Computed properties of CuAlO2 (P3m1)

The starting structure is that of ZnO (P6_3mc), with Zn replaced by equal parts of Cu and Al in one ordered arrangement.

We optimised the atoms and lattice with plane-wave PBE in VASP, keeping the symmetry. We then ran PBE+U (GPAW; U = 5.0 eV on Cu 3d) on the result. For comparison we relaxed it with the machine-learned potential MACE-MPA-0.

Computing times, on virtual CPUs of a shared server
Method | k-points | One run
PBE (VASP) | 15×15×7 | not given
SCAN (GPAW) | 15×15×7 | 4.9 min on 4 CPUs
MACE-MPA-0 | n/a | 1.1 s on 1 CPU
One run is the wall time to compute the 4-atom cell from scratch, at fixed geometry with those k-points, plus any analysis of its bands, orbitals and charges, which differs between methods.

A machine-learned potential finds that this structure, once disturbed, distorts and gains at least 30 meV per atom. The density of states is a broadened average over interpolated bands, and can be 20% or more from the value at the Fermi level itself. The orbitals' densities at the program's own Fermi level add up to more than the PBE density of states. Two such values in three are over 10% too low, and some by half.

data_CuAlO2
_symmetry_space_group_name_H-M 'P3m1'
_symmetry_Int_Tables_number 156
_cell_length_a 3.077
_cell_length_b 3.077
_cell_length_c 5.582
_cell_angle_alpha 90
_cell_angle_beta 90
_cell_angle_gamma 120
loop_
_atom_site_label
_atom_site_fract_x
_atom_site_fract_y
_atom_site_fract_z
O1 0.3333 0.6667 0.8228
O2 0 0 0.4128
Al1 0.3333 0.6667 0.5158
Cu1 0 0 0.0092

At 0 K, PBE finds no imaginary vibration at the zone centre, though MACE-MPA-0 finds it unstable, with imaginary vibration in a supercell of 16 atoms (down to 58i cm⁻¹). In PBE another structure, of space group P63/mmc, lies 443 meV/atom lower.

Property | PBE | PBE+U | MACE-MPA-0
Formation energy (eV/atom) | −1.634 | n/a | −1.790
Volume per atom (Å³) | 11.44 | n/a | 11.69
Bulk modulus (GPa) | n/a | n/a | 91
Density of states at E_F (states/eV per atom) | 0.29 | 0.15 | n/a

It has no band gap in PBE, and the states at the Fermi level are mainly Cu d and O p. The force field rigid-ion Morse has no result, as it relaxes the crystal to another structure.

A sample of this composition has been made, with a cell that fits R-3m (Kang et al., 2024).